Computed properties of CdTiH3F3 (Pmmm)

CdTiH3F3 was built from CdSnH3F3 (Pmmm; itself made from ScF3 by substitution) by replacing Sn by Ti.

PBEsol: plane-wave DFT (GPAW), gave the structure
SevenNet-l3i5: machine-learned potential, relaxed for itself

Computing times, on virtual CPUs of a shared server
Method | k-points | One run
PBEsol (GPAW) | 9×10×4 | 2.5 min on 4 CPUs
SevenNet-l3i5 | n/a | under 1 s on 1 CPU
One run is the wall time to compute the 8-atom cell from scratch, at fixed geometry with those k-points, plus any analysis of its bands, orbitals and charges, which differs between methods.

The density of states is a broadened average over interpolated bands, and can be 20% or more from the value at the Fermi level itself. The spins were started parallel, and another order may lie lower.

data_CdTiH3F3
_symmetry_space_group_name_H-M 'Pmmm'
_symmetry_Int_Tables_number 47
_cell_length_a 3.641
_cell_length_b 3.82
_cell_length_c 8.631
_cell_angle_alpha 90
_cell_angle_beta 90
_cell_angle_gamma 90
loop_
_atom_site_label
_atom_site_fract_x
_atom_site_fract_y
_atom_site_fract_z
H1 0.5 0 0
H2 0 0.5 0.5
H3 0.5 0 0.5
F1 0 0 0.2115
F2 0 0.5 0
Cd1 0 0 0.5
Ti1 0 0 0

Property | PBEsol | SevenNet-l3i5
Formation energy (eV/atom) | −1.412 | −1.408
Spin moment per atom (μB) | 0.05 | n/a
Volume per atom (Å³) | 15.01 | 18.39
Bulk modulus (GPa) | n/a | 28
Density of states at E_F (states/eV per atom) | 0.13 | n/a

It has no band gap in PBEsol, and the states at the Fermi level are mainly Ti d.

At 0 K, SevenNet-l3i5 finds it unstable, with imaginary vibration at the zone centre (down to 916i cm⁻¹).